Relaxed structures: RuCuO4

One point defect at a time was put into RuCuO4: O vacancy (next to 2 Cu and 1 Ru); Cu-on-Ru antisite. The perfect cell has 24 atoms. Its lattice was held, and the atoms relaxed.

RuCuO4 (Pnc2), relaxed in r2SCAN+rVV10:
{"group": "Pnc2", "cell": {"a": 4.859, "b": 4.372, "c": 5.617}, "sites": [["Cu", "2a", 0, 0, 0.9977], ["O", "4c", 0.1906, 0.7289, 0.2207], ["O", "4c", 0.3346, 0.2467, 0.9436], ["Ru", "2b", 0.5, 0, 0.6697]]}

A neutral O vacancy (next to 2 Cu and 1 Ru) in RuCuO4 (Pnc2), 24-atom cell, relaxed in r2SCAN:
23
Lattice="-4.8686 4.3957 0 4.8686 4.3957 0 0 4.3957 -5.6406" pbc="T T T"
Cu -4.84 8.755 -5.611
O 3.262 9.87 -5.35
O -3.214 7.734 -5.266
O 1.6 7.669 -5.282
O -1.653 9.833 -5.294
O -0.815 7.724 -4.058
O 4.009 7.875 -4.051
O 0.933 9.808 -4.095
Ru -2.353 8.656 -3.796
Ru 2.447 8.829 -3.794
Cu -0.003 10.969 -2.823
Cu -0.034 6.675 -2.711
O 3.181 5.535 -2.598
O -1.644 5.538 -2.503
O -3.262 7.675 -2.492
O 1.635 7.678 -2.539
O -0.93 3.222 -1.261
O 0.888 5.645 -1.322
O -3.978 5.563 -1.195
O -1.029 7.603 -1.174
Ru 2.46 6.596 -1.003
Ru -2.472 6.568 -0.919
Cu 0.016 4.414 -0.036

A neutral O vacancy (next to 2 Cu and 1 Ru) in RuCuO4 (Pnc2), 24-atom cell, relaxed in PBEsol:
23
Lattice="-4.8857 4.3715 0 4.8857 4.3715 0 0 4.3715 -5.6045" pbc="T T T"
Cu -4.849 8.701 -5.569
O -1.675 9.778 -5.259
O 3.265 9.814 -5.308
O 1.618 7.636 -5.249
O -3.22 7.678 -5.237
O 0.928 9.753 -4.066
O -0.823 7.69 -4.037
O 4.034 7.833 -4.018
Ru -2.368 8.616 -3.787
Ru 2.455 8.777 -3.78
Cu -0.004 10.906 -2.798
Cu -0.038 6.647 -2.688
O 3.19 5.5 -2.568
O -1.662 5.508 -2.48
O -3.264 7.634 -2.476
O 1.652 7.621 -2.528
O -0.932 3.209 -1.251
O 0.893 5.603 -1.314
O -4.005 5.54 -1.186
O -1.019 7.567 -1.165
Ru 2.468 6.554 -1.005
Ru -2.48 6.535 -0.929
Cu 0.018 4.393 -0.033

A neutral O vacancy (next to 2 Cu and 1 Ru) in RuCuO4 (Pnc2), 24-atom cell, relaxed in r2SCAN+rVV10:
23
Lattice="-4.8589 4.3719 0 4.8589 4.3719 0 0 4.3719 -5.6168" pbc="T T T"
Cu -4.826 8.711 -5.578
O 1.593 7.623 -5.255
O -1.648 9.783 -5.269
O 3.262 9.818 -5.323
O -3.214 7.689 -5.244
O 0.927 9.763 -4.082
O -0.813 7.682 -4.049
O 4.007 7.821 -4.033
Ru -2.356 8.616 -3.784
Ru 2.441 8.779 -3.783
Cu -0.002 10.908 -2.803
Cu -0.031 6.63 -2.709
O 3.18 5.504 -2.577
O -1.636 5.509 -2.493
O -3.261 7.638 -2.475
O 1.626 7.634 -2.527
O -0.925 3.215 -1.257
O 0.881 5.603 -1.318
O -3.974 5.527 -1.196
O -1.021 7.572 -1.173
Ru 2.454 6.559 -1.002
Ru -2.464 6.536 -0.923
Cu 0.015 4.392 -0.028

A neutral Cu-on-Ru antisite in RuCuO4 (Pnc2), 24-atom cell, relaxed in r2SCAN:
24
Lattice="-4.8686 4.3957 0 4.8686 4.3957 0 0 4.3957 -5.6406" pbc="T T T"
Cu 0.056 4.407 -5.565
Cu -0.056 8.78 -5.565
O -3.161 7.72 -5.434
O -1.708 9.863 -5.434
O 1.647 7.717 -5.337
O 3.221 9.866 -5.337
O 3.921 7.776 -4.062
O 0.948 9.807 -4.062
O 0.834 5.339 -4.035
O -0.834 7.848 -4.035
Cu -2.434 8.791 -3.793
Ru 2.434 8.791 -3.764
Cu 0 6.594 -2.849
Cu 0 2.198 -2.711
O -1.631 5.518 -2.533
O 3.268 5.619 -2.49
O -3.268 7.569 -2.49
O 1.631 7.669 -2.533
O -0.909 3.209 -1.22
O -3.96 5.582 -1.22
O 0.896 5.559 -1.24
O -0.896 7.628 -1.24
Ru 2.437 6.537 -0.964
Ru -2.437 6.65 -0.964

A neutral Cu-on-Ru antisite in RuCuO4 (Pnc2), 24-atom cell, relaxed in PBEsol:
24
Lattice="-4.8857 4.3715 0 4.8857 4.3715 0 0 4.3715 -5.6045" pbc="T T T"
Cu 0.053 4.382 -5.533
Cu -0.053 8.733 -5.533
O -3.172 7.682 -5.392
O -1.714 9.804 -5.392
O 1.661 7.676 -5.294
O 3.224 9.809 -5.294
O 0.837 5.315 -4.011
O 3.947 7.736 -4.035
O -0.837 7.799 -4.011
O 0.939 9.75 -4.035
Cu -2.443 8.743 -3.765
Ru 2.443 8.743 -3.754
Cu 0 6.557 -2.826
Cu 0 2.186 -2.705
O -1.648 5.493 -2.512
O 3.279 5.575 -2.465
O -3.279 7.54 -2.465
O 1.648 7.621 -2.512
O -0.909 3.191 -1.215
O 0.897 5.528 -1.235
O -3.977 5.552 -1.215
O -0.897 7.587 -1.235
Ru 2.443 6.507 -0.969
Ru -2.443 6.608 -0.969

A neutral Cu-on-Ru antisite in RuCuO4 (Pnc2), 24-atom cell, relaxed in r2SCAN+rVV10:
24
Lattice="-4.8589 4.3719 0 4.8589 4.3719 0 0 4.3719 -5.6168" pbc="T T T"
Cu 0.054 4.381 -5.542
Cu -0.054 8.735 -5.542
O -3.161 7.678 -5.397
O -1.698 9.81 -5.397
O 1.64 7.676 -5.312
O 3.219 9.811 -5.312
O 0.831 5.32 -4.021
O 3.917 7.724 -4.046
O -0.831 7.796 -4.021
O 0.941 9.764 -4.046
Cu -2.429 8.744 -3.781
Ru 2.429 8.744 -3.756
Cu 0 6.558 -2.827
Cu 0 2.186 -2.704
O -1.627 5.49 -2.516
O 3.264 5.575 -2.479
O -3.264 7.541 -2.479
O 1.627 7.626 -2.516
O -0.905 3.199 -1.221
O -3.954 5.545 -1.221
O 0.888 5.523 -1.238
O -0.888 7.593 -1.238
Ru 2.431 6.506 -0.965
Ru -2.431 6.61 -0.965
